Crystal record: RuIrZnSn (P4mm)

The starting structure is that of RuGa (Pm-3m), with Ga replaced by equal parts of Zn and Sn and half of the Ru replaced by Ir in one ordered arrangement.

How was it computed?
VASP relaxed the cell in PBEsol, with PBE PAW potentials (Zn, Ru_pv, Sn_d, Ir), a 450 eV cutoff, Gaussian smearing of 0.1 eV. A copy was also relaxed with the machine-learned potential PET-MAD-S 1.6.

Computing times, on virtual CPUs of a shared server
Method | k-points | One run
PBEsol (VASP) | 12×12×6 | 59 s on 1 CPU
PET-MAD-S 1.6 | n/a | under 1 s on 1 CPU
One run is the wall time to compute the 4-atom cell from scratch, at fixed geometry with those k-points, plus any analysis of its bands, orbitals and charges, which differs between methods.

The density of states is a broadened average over interpolated bands, and can be 20% or more from the value at the Fermi level itself. The Fermi velocity is from interpolated bands, which at times puts it 10 to 20% too low.

What does the calculation predict?
Property | PBEsol | PET-MAD-S 1.6
Formation energy (eV/atom) | −0.081 | −0.089
Volume per atom (Å³) | 14.87 | 14.96
Bulk modulus (GPa) | 213 | 192
Density of states at E_F (states/eV per atom) | 0.38 | n/a
Shear modulus (GPa) | 87 | 88
Debye temperature from elasticity (K) | 347 | 348
Highest phonon at Γ (cm⁻¹) | 224 | 223
Mean Fermi velocity (10⁵ m/s) | 5.7 | n/a

It has no band gap in PBEsol, and the states at the Fermi level are mainly Ru d and Ir d.

What is known of its stability?
At 0 K, PBEsol finds no imaginary vibration at the zone centre.

Where are the atoms?
The crystal is tetragonal (P4mm). Its primitive cell in fractional coordinates:
a, b, c = 3.126, 3.126, 6.085 Å; α, β, γ = 90°, 90°, 90°
Zn 0 0 0.5039
Ru 0.5 0.5 0.7423
Sn 0 0 0.9921
Ir 0.5 0.5 0.2618